Relaxed structures: LaAuO3

In LaAuO3, a fraction x of the O atoms was replaced by S. Every composition used one cell of 10 atoms with 6 of these sites, and the atoms and the lattice relaxed.

LaAuO3 (P21/m), relaxed in optB88-vdW (SIESTA):
{"group": "P2_1/m", "cell": {"a": 3.959, "b": 6.635, "c": 6.28, "beta": 104.67}, "sites": [["Au", "2a", 0, 0, 0], ["La", "2e", 0.2879, 0.75, 0.5891], ["O", "2e", 0.31, 0.75, 0.0005], ["O", "4f", 0.1844, 0.0295, 0.3324]]}

LaAuSO2 (P21), relaxed in PBEsol (our DFT code):
{"group": "P2_1", "cell": {"a": 4.014, "b": 6.771, "c": 7.477, "beta": 102.03}, "sites": [["Au", "2a", 0.0039, 0.9874, 0.9927], ["La", "2a", 0.2975, 0.311, 0.667], ["O", "2a", 0.1823, 0.9705, 0.2685], ["O", "2a", 0.2584, 0.2403, 0.9779], ["S", "2a", 0.203, 0.4908, 0.3178]]}

LaAuS2O (P21), relaxed in PBEsol (our DFT code) (doubtful: two programs disagree under PBEsol):
{"group": "P2_1", "cell": {"a": 5.114, "b": 7.463, "c": 6.154, "beta": 107.12}, "sites": [["Au", "2a", 0.0654, 0.5023, 0.0169], ["La", "2a", 0.3765, 0.7193, 0.5465], ["O", "2a", 0.315, 0.4553, 0.3402], ["S", "2a", 0.1007, 0.044, 0.3671], ["S", "2a", 0.286, 0.779, 0.0289]]}

La2Au2S5O (P1), relaxed in PBEsol (our DFT code):
10
Lattice="4.2212 0.1486 -0.1478 0.246 7.4026 -0.0822 -2.0891 -0.1555 7.1041" pbc="T T T"
S 2.925 5.772 -0.102
Au 0.011 0.02 0.242
S -0.15 3.464 2.188
O -0.009 0.128 2.38
La 2.072 1.604 2.628
La 0.318 5.661 3.92
S 2.507 3.845 4.517
S 2.393 7.396 4.824
Au 2.251 3.714 6.852
S -0.552 1.673 6.962

La2Au2S5O (P1), relaxed in optB88-vdW (SIESTA):
10
Lattice="4.246 0.1288 -0.1207 0.2111 7.4799 -0.0597 -2.0511 -0.1252 7.2695" pbc="T T T"
S 2.821 5.793 -0.055
Au 0.019 0.005 0.264
S -0.117 3.528 2.256
O 0.018 0.138 2.476
La 2.096 1.605 2.681
La 0.308 5.74 4.07
S 2.498 3.871 4.641
S 2.181 0.034 5.047
Au 2.299 3.756 7.044
S -0.409 1.727 7.111

LaAuS3 (P21/m), relaxed in PBEsol (our DFT code):
{"group": "P2_1/m", "cell": {"a": 4.37, "b": 7.606, "c": 7.497, "beta": 103.21}, "sites": [["Au", "2a", 0, 0, 0], ["La", "2e", 0.2456, 0.75, 0.5979], ["S", "2e", 0.3247, 0.75, 0.9926], ["S", "4f", 0.2184, 0.0125, 0.3169]]}

LaAuS3 (P21/m), relaxed in optB88-vdW (SIESTA):
{"group": "P2_1/m", "cell": {"a": 4.363, "b": 7.709, "c": 7.689, "beta": 103.57}, "sites": [["Au", "2a", 0, 0, 0], ["La", "2e", 0.2249, 0.75, 0.5986], ["S", "2e", 0.3478, 0.75, 0.9906], ["S", "4f", 0.2354, 0.0082, 0.3184]]}
